Crystal record: WMo3O8 (Immm)

WMo3O8 was modelled from WTi3O8 (Immm; itself made from TiO2 by substitution) by replacing Ti by Mo.

Method
VASP relaxed the cell in r2SCAN, with PBE PAW potentials (O, Mo_sv, W_sv), a 520 eV cutoff, Gaussian smearing of 0.1 eV.

Computing times, on virtual CPUs of a shared Intel Xeon server
Method | k-points | One run
r2SCAN (VASP) | 7×7×7 | not given
HSE06 (VASP) | 4×4×4 | not given
PBEsol+DMFT (w2dynamics) | 8×8×8 | 23 min on 8 CPUs
One run is the wall time to compute the 12-atom cell from scratch, at fixed geometry with those k-points, plus any analysis of its bands, orbitals and charges, which differs between methods. DMFT's k-points and times are for primitive cells, which can have fewer atoms, and one run covers its bands and all the iterations of its loop.

The density of states is a broadened average over interpolated bands, and can be 20% or more from the value at the Fermi level itself.

Properties
Formation energy (eV/atom): r2SCAN gives −2.101
Volume per atom (Å³): r2SCAN gives 11.07
Density of states within 0.4 eV of E_F (states/eV per atom): r2SCAN gives 0.29

It has no band gap in r2SCAN, and the states at the Fermi level are mainly Mo d. The machine-learned potential PET-OMat-S has no result, as it relaxes the crystal to another structure. Dynamical mean-field theory (PBEsol+DMFT in w2dynamics; U = 3.7 eV and J = 0.53 eV on Mo d; a static U of 8 eV on O p) describes the paramagnet at 600 K. Such results depend on U and J, and some true Mott insulators stay metals. The paramagnet is a Fermi liquid. It has a mass enhancement of 1.2 and no large unscreened d moment.

Structure
The crystal is orthorhombic, Immm (No. 71), with a = 5.483 Å, b = 6.944 Å, c = 6.976 Å. Its sites are O 4h (0, 0.224, 1/2), 8m (0.242, 0, 0.215), 4g (0, 0.288, 0); Mo 4f (0.224, 0, 1/2), 2b (1/2, 0, 0); W 2a (0, 0, 0).